Relaxed structures: TiNb4C4

Films of TiNb4C4 with (001) faces were cut to different thicknesses. Each has the bulk's composition, and bare surfaces. Indices refer to the conventional cell of the ordered crystal (I4/m). The in-plane lattice was held at the bulk's, and all atoms relaxed.

TiNb4C4 (I4/m), relaxed in vdW-DF3-opt1 (Quantum ESPRESSO):
{"group": "I4/m", "cell": {"a": 6.985, "c": 4.459}, "sites": [["C", "8h", 0.0968, 0.2955, 0], ["Nb", "8h", 0.1123, 0.3125, 0.5], ["Ti", "2a", 0, 0, 0]]}

TiNb4C4 (I4/m), relaxed in r2SCAN+SOC (our DFT code):
{"group": "I4/m", "cell": {"a": 7.019, "c": 4.483}, "sites": [["C", "8h", 0.0967, 0.2951, 0], ["Nb", "8h", 0.1141, 0.3142, 0.5], ["Ti", "2a", 0, 0, 0]]}

The (001) surface of TiNb4C4 (I4/m), 4.4 Å film, relaxed in r2SCAN (our DFT code):
18
Lattice="7.0179 0 0 0 7.0179 0 0 0 15.2208" pbc="T T F"
C 2.795 1.413 6.4
C 5.605 2.795 6.4
C 1.413 4.223 6.4
C 4.223 5.605 6.4
Ti 3.509 3.509 6.529
Nb 4.792 0.801 6.605
Nb 0.801 2.226 6.605
Nb 6.217 4.792 6.605
Nb 2.226 6.217 6.605
Nb 2.708 1.283 8.615
Nb 5.735 2.708 8.615
Nb 1.283 4.31 8.615
Nb 4.31 5.735 8.615
Ti 0 0 8.691
C 4.922 0.714 8.82
C 0.714 2.096 8.82
C 6.304 4.922 8.82
C 2.096 6.304 8.82

The (001) surface of TiNb4C4 (I4/m), 4.4 Å film, relaxed in PBEsol (our DFT code):
18
Lattice="6.9686 0 0 0 6.9686 0 0 0 15.2208" pbc="T T F"
C 2.776 1.4 6.412
C 5.568 2.776 6.412
C 1.4 4.192 6.412
C 4.192 5.568 6.412
Nb 4.769 0.783 6.612
Nb 0.783 2.2 6.612
Ti 3.484 3.484 6.56
Nb 6.185 4.769 6.612
Nb 2.2 6.185 6.612
Nb 2.701 1.284 8.609
Nb 5.684 2.701 8.609
Nb 1.284 4.268 8.609
Nb 4.268 5.684 8.609
Ti 0 0 8.661
C 4.885 0.708 8.809
C 0.708 2.084 8.809
C 6.261 4.885 8.809
C 2.084 6.261 8.809

The (001) surface of TiNb4C4 (I4/m), 4.4 Å film, relaxed in vdW-DF3-opt1 (Quantum ESPRESSO):
18
Lattice="6.9851 0 0 0 6.9851 0 0 0 15.2208" pbc="T T F"
C 2.784 1.404 6.409
C 5.581 2.784 6.409
C 1.404 4.201 6.409
C 4.201 5.581 6.409
Nb 4.782 0.786 6.607
Nb 0.786 2.203 6.607
Ti 3.493 3.493 6.556
Nb 6.199 4.782 6.607
Nb 2.203 6.199 6.607
Nb 2.706 1.289 8.614
Nb 5.696 2.706 8.614
Nb 1.289 4.279 8.614
Nb 4.279 5.696 8.614
Ti 0 0 8.664
C 4.897 0.708 8.812
C 0.708 2.089 8.812
C 6.277 4.897 8.812
C 2.089 6.277 8.812

The (001) surface of TiNb4C4 (I4/m), 4.4 Å film, relaxed in r2SCAN+SOC (our DFT code):
18
Lattice="7.019 0 0 0 7.019 0 0 0 15.2208" pbc="T T F"
C 2.795 1.413 6.4
C 5.606 2.795 6.4
C 1.413 4.224 6.4
C 4.224 5.606 6.4
Ti 3.51 3.51 6.53
Nb 4.793 0.801 6.605
Nb 0.801 2.226 6.605
Nb 6.218 4.793 6.605
Nb 2.226 6.218 6.605
Nb 2.709 1.283 8.615
Nb 5.736 2.709 8.615
Nb 1.283 4.31 8.615
Nb 4.31 5.736 8.615
Ti 0 0 8.691
C 4.922 0.714 8.82
C 0.714 2.097 8.82
C 6.305 4.922 8.82
C 2.097 6.305 8.82

The (001) surface of TiNb4C4 (I4/m), 6.7 Å film, relaxed in r2SCAN (our DFT code):
27
Lattice="7.0179 0 0 0 7.0179 0 0 0 17.4417" pbc="T T F"
C 2.786 1.4 6.402
C 5.618 2.786 6.402
C 1.4 4.232 6.402
C 4.232 5.618 6.402
Ti 3.509 3.509 6.536
Nb 4.791 0.816 6.626
Nb 0.816 2.227 6.626
Nb 6.202 4.791 6.626
Nb 2.227 6.202 6.626
Ti 0 0 8.721
C 4.924 0.681 8.721
Nb 2.777 1.377 8.721
C 0.681 2.094 8.721
Nb 5.641 2.777 8.721
Nb 1.377 4.241 8.721
C 6.337 4.924 8.721
Nb 4.241 5.641 8.721
C 2.094 6.337 8.721
Nb 4.791 0.816 10.815
Nb 0.816 2.227 10.815
Nb 6.202 4.791 10.815
Nb 2.227 6.202 10.815
Ti 3.509 3.509 10.905
C 2.786 1.4 11.04
C 5.618 2.786 11.04
C 1.4 4.232 11.04
C 4.232 5.618 11.04

The (001) surface of TiNb4C4 (I4/m), 6.7 Å film, relaxed in PBEsol (our DFT code):
27
Lattice="6.9686 0 0 0 6.9686 0 0 0 17.4417" pbc="T T F"
C 2.771 1.39 6.422
C 5.579 2.771 6.422
C 1.39 4.198 6.422
C 4.198 5.579 6.422
Nb 4.769 0.794 6.639
Nb 0.794 2.2 6.639
Ti 3.484 3.484 6.583
Nb 6.174 4.769 6.639
Nb 2.2 6.174 6.639
Ti 0 0 8.721
C 4.888 0.683 8.721
Nb 2.753 1.36 8.721
C 0.683 2.081 8.721
Nb 5.609 2.753 8.721
Nb 1.36 4.215 8.721
C 6.285 4.888 8.721
Nb 4.215 5.609 8.721
C 2.081 6.285 8.721
Nb 4.769 0.794 10.802
Nb 0.794 2.2 10.802
Nb 6.174 4.769 10.802
Nb 2.2 6.174 10.802
Ti 3.484 3.484 10.858
C 2.771 1.39 11.02
C 5.579 2.771 11.02
C 1.39 4.198 11.02
C 4.198 5.579 11.02

The (001) surface of TiNb4C4 (I4/m), 6.7 Å film, relaxed in vdW-DF3-opt1 (Quantum ESPRESSO):
27
Lattice="6.9851 0 0 0 6.9851 0 0 0 17.4417" pbc="T T F"
C 2.778 1.393 6.413
C 5.592 2.778 6.413
C 1.393 4.207 6.413
C 4.207 5.592 6.413
Nb 4.782 0.797 6.631
Nb 0.797 2.203 6.631
Ti 3.493 3.493 6.564
Nb 6.188 4.782 6.631
Nb 2.203 6.188 6.631
Ti 0 0 8.721
C 4.901 0.682 8.721
Nb 2.763 1.368 8.721
C 0.682 2.084 8.721
Nb 5.617 2.763 8.721
Nb 1.368 4.222 8.721
C 6.303 4.901 8.721
Nb 4.222 5.617 8.721
C 2.084 6.303 8.721
Nb 4.782 0.797 10.811
Nb 0.797 2.203 10.811
Nb 6.188 4.782 10.811
Nb 2.203 6.188 10.811
Ti 3.493 3.493 10.878
C 2.778 1.393 11.029
C 5.592 2.778 11.029
C 1.393 4.207 11.029
C 4.207 5.592 11.029

The (001) surface of TiNb4C4 (I4/m), 6.7 Å film, relaxed in r2SCAN+SOC (our DFT code):
27
Lattice="7.019 0 0 0 7.019 0 0 0 17.4417" pbc="T T F"
C 2.786 1.4 6.402
C 5.619 2.786 6.402
C 1.4 4.233 6.402
C 4.233 5.619 6.402
Ti 3.51 3.51 6.537
Nb 4.791 0.816 6.626
Nb 0.816 2.228 6.626
Nb 6.203 4.791 6.626
Nb 2.228 6.203 6.626
Ti 0 0 8.721
C 4.924 0.682 8.721
Nb 2.777 1.377 8.721
C 0.682 2.095 8.721
Nb 5.642 2.777 8.721
Nb 1.377 4.242 8.721
C 6.337 4.924 8.721
Nb 4.242 5.642 8.721
C 2.095 6.337 8.721
Nb 4.791 0.816 10.815
Nb 0.816 2.228 10.815
Nb 6.203 4.791 10.815
Nb 2.228 6.203 10.815
Ti 3.51 3.51 10.905
C 2.786 1.4 11.04
C 5.619 2.786 11.04
C 1.4 4.233 11.04
C 4.233 5.619 11.04

The (001) surface of TiNb4C4 (I4/m), 8.9 Å film, relaxed in r2SCAN (our DFT code):
36
Lattice="7.0179 0 0 0 7.0179 0 0 0 19.6625" pbc="T T F"
C 2.791 1.411 6.405
C 5.607 2.791 6.405
C 1.411 4.226 6.405
C 4.226 5.607 6.405
Ti 3.509 3.509 6.546
Nb 4.79 0.814 6.603
Nb 0.814 2.228 6.603
Nb 6.204 4.79 6.603
Nb 2.228 6.204 6.603
Ti 0 0 8.685
C 4.93 0.683 8.7
C 0.683 2.088 8.7
C 6.335 4.93 8.7
C 2.088 6.335 8.7
Nb 2.745 1.337 8.755
Nb 5.681 2.745 8.755
Nb 1.337 4.273 8.755
Nb 4.273 5.681 8.755
Nb 4.846 0.764 10.907
Nb 0.764 2.172 10.907
Nb 6.254 4.846 10.907
Nb 2.172 6.254 10.907
C 2.826 1.421 10.963
C 5.597 2.826 10.963
Ti 3.509 3.509 10.978
C 1.421 4.192 10.963
C 4.192 5.597 10.963
Ti 0 0 13.117
Nb 2.695 1.281 13.059
Nb 5.737 2.695 13.059
Nb 1.281 4.323 13.059
Nb 4.323 5.737 13.059
C 4.919 0.718 13.258
C 0.718 2.098 13.258
C 6.3 4.919 13.258
C 2.098 6.3 13.258

The (001) surface of TiNb4C4 (I4/m), 8.9 Å film, relaxed in PBEsol (our DFT code):
36
Lattice="6.9686 0 0 0 6.9686 0 0 0 19.6625" pbc="T T F"
C 2.774 1.4 6.431
C 5.569 2.774 6.431
C 1.4 4.194 6.431
C 4.194 5.569 6.431
Nb 4.766 0.795 6.627
Nb 0.795 2.202 6.627
Ti 3.484 3.484 6.577
Nb 6.173 4.766 6.627
Nb 2.202 6.173 6.627
Ti 0 0 8.692
C 4.894 0.681 8.713
C 0.681 2.074 8.713
C 6.288 4.894 8.713
C 2.074 6.288 8.713
Nb 2.732 1.33 8.758
Nb 5.638 2.732 8.758
Nb 1.33 4.236 8.758
Nb 4.236 5.638 8.758
Nb 4.815 0.752 10.904
C 2.803 1.41 10.949
Nb 0.752 2.154 10.904
C 5.558 2.803 10.949
C 1.41 4.165 10.949
Nb 6.217 4.815 10.904
C 4.165 5.558 10.949
Nb 2.154 6.217 10.904
Ti 3.484 3.484 10.971
Nb 2.689 1.282 13.036
Nb 5.687 2.689 13.036
Nb 1.282 4.28 13.036
Nb 4.28 5.687 13.036
Ti 0 0 13.085
C 4.884 0.71 13.232
C 0.71 2.084 13.232
C 6.259 4.884 13.232
C 2.084 6.259 13.232

The (001) surface of TiNb4C4 (I4/m), 8.9 Å film, relaxed in vdW-DF3-opt1 (Quantum ESPRESSO):
36
Lattice="6.9851 0 0 0 6.9851 0 0 0 19.6625" pbc="T T F"
C 2.782 1.404 6.419
C 5.581 2.782 6.419
C 1.404 4.203 6.419
C 4.203 5.581 6.419
Nb 4.779 0.799 6.613
Nb 0.799 2.206 6.613
Ti 3.493 3.493 6.568
Nb 6.186 4.779 6.613
Nb 2.206 6.186 6.613
Ti 0 0 8.687
C 4.907 0.681 8.707
C 0.681 2.078 8.707
C 6.304 4.907 8.707
C 2.078 6.304 8.707
Nb 2.739 1.336 8.755
Nb 5.649 2.739 8.755
Nb 1.336 4.246 8.755
Nb 4.246 5.649 8.755
Nb 4.828 0.753 10.907
Nb 0.753 2.157 10.907
Nb 6.232 4.828 10.907
Nb 2.157 6.232 10.907
C 2.811 1.415 10.955
C 5.571 2.811 10.955
Ti 3.493 3.493 10.975
C 1.415 4.174 10.955
C 4.174 5.571 10.955
Nb 2.694 1.287 13.049
Nb 5.699 2.694 13.049
Nb 1.287 4.291 13.049
Nb 4.291 5.699 13.049
Ti 0 0 13.095
C 4.896 0.71 13.243
C 0.71 2.089 13.243
C 6.275 4.896 13.243
C 2.089 6.275 13.243

The (001) surface of TiNb4C4 (I4/m), 8.9 Å film, relaxed in r2SCAN+SOC (our DFT code):
36
Lattice="7.019 0 0 0 7.019 0 0 0 19.6625" pbc="T T F"
C 2.792 1.411 6.405
C 5.608 2.792 6.405
C 1.411 4.227 6.405
C 4.227 5.608 6.405
Ti 3.51 3.51 6.546
Nb 4.791 0.814 6.604
Nb 0.814 2.228 6.604
Nb 6.205 4.791 6.604
Nb 2.228 6.205 6.604
Ti 0 0 8.685
C 4.93 0.683 8.7
C 0.683 2.089 8.7
C 6.336 4.93 8.7
C 2.089 6.336 8.7
Nb 2.745 1.337 8.755
Nb 5.682 2.745 8.755
Nb 1.337 4.274 8.755
Nb 4.274 5.682 8.755
Nb 4.846 0.764 10.908
Nb 0.764 2.173 10.908
Nb 6.255 4.846 10.908
Nb 2.173 6.255 10.908
C 2.826 1.421 10.962
C 5.598 2.826 10.962
Ti 3.51 3.51 10.977
C 1.421 4.193 10.962
C 4.193 5.598 10.962
Ti 0 0 13.116
Nb 2.696 1.281 13.059
Nb 5.738 2.696 13.059
Nb 1.281 4.323 13.059
Nb 4.323 5.738 13.059
C 4.92 0.718 13.258
C 0.718 2.099 13.258
C 6.301 4.92 13.258
C 2.099 6.301 13.258
